Relaxed structures: In2GaP3

In In2GaP3, a fraction x of the Ga atoms was replaced by Al. Every composition used one cell of 24 atoms with 4 of these sites, and the atoms and the lattice relaxed.

In2GaP3 (P1), relaxed in PBEsol (VASP):
24
Lattice="0.0003 -8.0897 0.0012 2.3592 -4.0439 -6.625 8.1816 -2.0236 6.5993" pbc="T T T"
In 2.319 -8.088 -4.139
In 2.319 -4.043 -4.139
P 4.707 -8.09 -3.304
P 4.707 -4.046 -3.304
In 8.235 -10.114 -0.852
Ga 1.142 -6.065 -0.863
In 8.235 -6.069 -0.852
Ga 1.142 -2.021 -0.864
In 4.675 -8.089 -0.797
In 4.675 -4.044 -0.798
P 0.114 -8.088 -0.064
P 3.367 -6.066 -0.079
P 0.114 -4.043 -0.064
P 3.367 -2.022 -0.079
P 7.044 -8.091 0.12
P 7.044 -4.046 0.119
In 3.534 -6.069 2.434
In 3.534 -2.025 2.433
Ga 7.046 -8.092 2.496
Ga 7.045 -4.047 2.495
P 5.953 -10.113 3.216
P 5.953 -6.069 3.216
P 9.25 -8.089 3.355
P 9.25 -4.045 3.355

In2AlP3 (P1), relaxed in PBEsol (VASP):
24
Lattice="0.0004 -8.1141 0.0008 2.3452 -4.0566 -6.6257 8.1905 -2.0296 6.6203" pbc="T T T"
In 2.303 -8.113 -4.132
In 2.303 -4.056 -4.132
P 4.693 -8.115 -3.3
P 4.693 -4.058 -3.3
Al 1.142 -6.085 -0.852
Al 1.141 -2.028 -0.852
In 8.236 -10.144 -0.842
In 4.674 -8.114 -0.791
In 8.235 -6.087 -0.842
In 4.674 -4.057 -0.792
P 0.121 -8.113 -0.059
P 3.372 -6.086 -0.068
P 0.121 -4.056 -0.059
P 3.372 -2.028 -0.068
P 7.045 -8.116 0.122
P 7.045 -4.058 0.121
In 3.535 -6.087 2.448
In 3.535 -2.03 2.447
Al 7.039 -8.115 2.502
Al 7.039 -4.057 2.501
P 5.96 -10.143 3.224
P 5.96 -6.086 3.223
P 9.244 -8.114 3.381
P 9.243 -4.057 3.381
